Relaxed structures: CSe2

The crystal structure of CSe2 at 4 GPa was changed from P42/mnm to Pa-3, trigonal prismatic (2H), P41212 or Pbcn. The composition was held, and the atoms and the lattice relaxed at 4 GPa within each structure's symmetry.

CSe2 (P42/mnm), at 4 GPa, started as P42/mnm, relaxed in r2SCAN+rVV10 (our DFT code):
{"group": "P4_2/mnm", "cell": {"a": 4.961, "c": 5.579}, "sites": [["C", "2b", 0, 0, 0.5], ["Se", "4g", 0.24, 0.24, 0.5]]}

CSe2 (P42/mnm), at 4 GPa, started as P42/mnm, relaxed in rVV10 (VASP):
{"group": "P4_2/mnm", "cell": {"a": 5.0, "c": 5.575}, "sites": [["C", "2b", 0, 0, 0.5], ["Se", "4g", 0.2417, 0.2417, 0.5]]}

CSe2 (Pa-3), at 4 GPa, relaxed in r2SCAN+rVV10 (our DFT code):
{"group": "Pa-3", "cell": {"a": 6.533}, "sites": [["C", "4a", 0, 0, 0], ["Se", "8c", 0.1491, 0.1491, 0.1491]]}

CSe2 (Pa-3), at 4 GPa, relaxed in rVV10 (VASP):
{"group": "Pa-3", "cell": {"a": 6.56}, "sites": [["C", "4a", 0, 0, 0], ["Se", "8c", 0.1508, 0.1508, 0.1508]]}

CSe2 (P63/mmc), at 4 GPa, relaxed in r2SCAN+rVV10 (our DFT code):
{"group": "P6_3/mmc", "cell": {"a": 2.996, "c": 11.79}, "sites": [["C", "2c", "1/3", "2/3", 0.25], ["Se", "4f", "1/3", "2/3", 0.6235]]}

CSe2 (P63/mmc), at 4 GPa, relaxed in rVV10 (VASP):
{"group": "P6_3/mmc", "cell": {"a": 3.104, "c": 11.634}, "sites": [["C", "2c", "1/3", "2/3", 0.25], ["Se", "4f", "1/3", "2/3", 0.6196]]}

CSe2 (P42/mnm), at 4 GPa, started as P41212, relaxed in r2SCAN+rVV10 (our DFT code):
{"group": "P4_2/mnm", "cell": {"a": 6.037, "c": 3.858}, "sites": [["C", "2b", 0, 0, 0.5], ["Se", "4g", 0.1975, 0.1975, 0.5]]}

CSe2 (P42/mnm), at 4 GPa, started as P41212, relaxed in rVV10 (VASP):
{"group": "P4_2/mnm", "cell": {"a": 6.037, "c": 3.9}, "sites": [["C", "2b", 0, 0, 0.5], ["Se", "4g", 0.2006, 0.2006, 0.5]]}

CSe2 (Pbcn), at 4 GPa, relaxed in r2SCAN+rVV10 (our DFT code):
{"group": "Pbcn", "cell": {"a": 5.637, "b": 7.208, "c": 6.666}, "sites": [["C", "4c", 0, 0.3719, 0.75], ["Se", "8d", 0.2486, 0.1355, 0.3874]]}

CSe2 (Pbcn), at 4 GPa, relaxed in rVV10 (VASP):
{"group": "Pbcn", "cell": {"a": 5.65, "b": 7.228, "c": 6.723}, "sites": [["C", "4c", 0, 0.3725, 0.75], ["Se", "8d", 0.2457, 0.1364, 0.3888]]}
